Relaxed structures: Ge2Si2C

The amount of Ga in Ge2Si2C was varied, by putting it in place of one Si atom (site 1 of 4) in cells of 30 and 10 atoms. In each cell the atoms and the lattice relaxed.

Ga substituting for Si (site 1 of 4) in Ge2Si2C (R3m), 8.33% Ga, relaxed in PBEsol (VASP):
30
Lattice="5.3752 -3.1033 0.0026 -5.3783 -3.1089 -0.0013 1.7862 -1.0313 -15.2283" pbc="T T T"
C 1.796 -5.18 -14.658
C -0.006 -2.051 -14.66
C 3.563 -2.074 -14.658
Si -1.801 -3.103 -14.139
Si 1.787 -3.101 -14.132
Si 5.37 -3.103 -14.131
Si -0.008 -6.202 -11.787
Si -1.792 -3.108 -11.801
Si 1.779 -3.106 -11.787
Ge -3.587 -4.139 -10.825
Ge -0.011 -4.137 -10.802
Ge 3.578 -4.142 -10.823
Ge 3.582 -4.155 -8.404
Ge -3.573 -4.136 -8.407
Ge -0.017 -4.133 -8.389
Ge 1.775 -5.168 -7.315
Ge 0.017 -2.056 -7.315
Ge 3.58 -2.092 -7.314
Ge -1.799 -5.163 -4.86
Ge 1.8 -5.182 -4.86
Ge -0.016 -2.075 -4.86
C -1.796 -3.106 -4.365
C 1.788 -3.104 -4.237
C 5.373 -3.102 -4.236
Ga -1.797 -3.105 -2.377
Si -0.005 -6.21 -2.331
Si 1.788 -3.105 -2.331
Si 0.007 -4.147 -1.341
Si 3.582 -4.125 -1.34
Si 1.779 -1.042 -1.341

Ga substituting for Si (site 1 of 4) in Ge2Si2C (R3m), 25% Ga, relaxed in PBEsol (VASP):
10
Lattice="-1.7767 3.0774 0 1.7767 3.0774 0 -1.7767 -1.0258 -15.5179" pbc="T T T"
C -1.777 1.026 -14.882
Si -1.777 3.077 -14.347
Si -1.777 3.077 -12.004
Ge 0 2.052 -11
Ge 0 2.052 -8.582
Ge 0 4.103 -7.477
Ge 0 4.103 -5.016
C -1.777 3.077 -4.444
Ga -1.777 3.077 -2.454
Si 0 2.052 -1.262
